Relaxed structures: MgCdZn2O4

In MgCdZn2O4, every Cd atom was replaced by Sn or Hg. Each began in the structure of MgCdZn2O4, and the atoms and the lattice relaxed within its symmetry.

MgCdZn2O4 (Pmm2), relaxed in r2SCAN (our DFT code):
{"group": "Pmm2", "cell": {"a": 3.297, "b": 6.683, "c": 4.634}, "sites": [["Cd", "1c", 0.5, 0, 0.5094], ["Mg", "1d", 0.5, 0.5, 0.498], ["O", "1a", 0, 0, 0.1978], ["O", "1b", 0, 0.5, 0.2626], ["O", "2h", 0.5, 0.2728, 0.7646], ["Zn", "2g", 0, 0.2623, 0.0015]]}

MgCdZn2O4 (Pmm2), relaxed in PBEsol (our DFT code):
{"group": "Pmm2", "cell": {"a": 3.296, "b": 6.658, "c": 4.641}, "sites": [["Cd", "1c", 0.5, 0, 0.509], ["Mg", "1d", 0.5, 0.5, 0.4969], ["O", "1a", 0, 0, 0.2002], ["O", "1b", 0, 0.5, 0.2608], ["O", "2h", 0.5, 0.2718, 0.7654], ["Zn", "2g", 0, 0.2617, 0.0012]]}

MgSnZn2O4 (Pmm2), unstable to distortion according to a learned potential, relaxed in PBEsol (our DFT code):
{"group": "Pmm2", "cell": {"a": 3.302, "b": 6.899, "c": 4.668}, "sites": [["Mg", "1d", 0.5, 0.5, 0.4959], ["O", "1a", 0, 0, 0.1807], ["O", "1b", 0, 0.5, 0.2606], ["O", "2h", 0.5, 0.2839, 0.7705], ["Sn", "1c", 0.5, 0, 0.5196], ["Zn", "2g", 0, 0.2681, 0.001]]}

MgHgZn2O4 (Pmm2), relaxed in PBEsol (our DFT code):
{"group": "Pmm2", "cell": {"a": 3.28, "b": 6.675, "c": 4.739}, "sites": [["Hg", "1c", 0.5, 0, 0.5181], ["Mg", "1d", 0.5, 0.5, 0.4935], ["O", "1a", 0, 0, 0.1837], ["O", "1b", 0, 0.5, 0.2602], ["O", "2h", 0.5, 0.2799, 0.7697], ["Zn", "2g", 0, 0.2639, 0.0025]]}

MgHgZn2O4 (Pmm2), relaxed in LDA (SIESTA):
{"group": "Pmm2", "cell": {"a": 3.245, "b": 6.607, "c": 4.694}, "sites": [["Hg", "1c", 0.5, 0, 0.5172], ["Mg", "1d", 0.5, 0.5, 0.4936], ["O", "1a", 0, 0, 0.1839], ["O", "1b", 0, 0.5, 0.2594], ["O", "2h", 0.5, 0.2796, 0.7705], ["Zn", "2g", 0, 0.2642, 0.0024]]}
